Triclinic SrBi2HfSO5 from first principles

This crystal was derived from SrBi2HfO6 (R3) by replacing 16.7% of the O by S in an ordered pattern.

Method
VASP relaxed the cell in r2SCAN, with PBE PAW potentials (O, S, Sr_sv, Hf_pv, Bi_d), a 520 eV cutoff, Gaussian smearing of 0.02 eV. That geometry also served for the hybrid HSE06 (VASP).

Computing times, on virtual CPUs of a shared Intel Xeon server
Method | k-points | One run
r2SCAN (VASP) | 5×5×5 | 3.9 min on 12 CPUs
SCAN (VASP) | 5×5×5 | 7.3 min on 4 CPUs
HSE06 (VASP) | 3×3×3 | 14 min on 16 CPUs
One run is the wall time to compute the 10-atom cell from scratch, at fixed geometry with those k-points, plus any analysis of its bands, orbitals and charges, which differs between methods.

The cell's proportions changed by 23% as it relaxed. Spin-orbit coupling is left out of the properties listed below, though the crystal holds Bi. The formation energy's elemental references include the S8 molecule.

Properties
Property | r2SCAN | HSE06
Band gap (eV) | 2.73 | 3.28
Formation energy (eV/atom) | −2.247 | n/a
Volume per atom (Å³) | 17.80 | n/a
Harmonic-mean electron mass (m_e) | 0.780 | n/a

In r2SCAN the gap is nearly direct; the valence edge is mainly S p and O p; the conduction edge is mainly Bi p and O p.

Stability
At 0 K, the machine-learned potential MACE-MPA-0 finds no imaginary vibration in a supercell of 80 atoms.

Structure
The crystal is triclinic (P1). Its primitive cell in JSON:
{"lattice_angstrom": [[-2.8903, 4.91, 1.6359], [3.5908, 5.4473, 1.2667], [0.6719, 5.49, -3.8179]], "species": ["S", "O", "O", "O", "O", "O", "Sr", "Hf", "Bi", "Bi"], "fractional": [[0.2661, 0.6453, 0.7778], [0.6325, 0.8078, 0.1403], [0.8259, 0.2371, 0.6054], [0.3674, 0.1355, 0.6829], [0.1609, 0.612, 0.3446], [0.6854, 0.3677, 0.1639], [0.9471, 0.0349, 0.0241], [0.5072, 0.4776, 0.4519], [0.7332, 0.7733, 0.8121], [0.2282, 0.2625, 0.3508]]}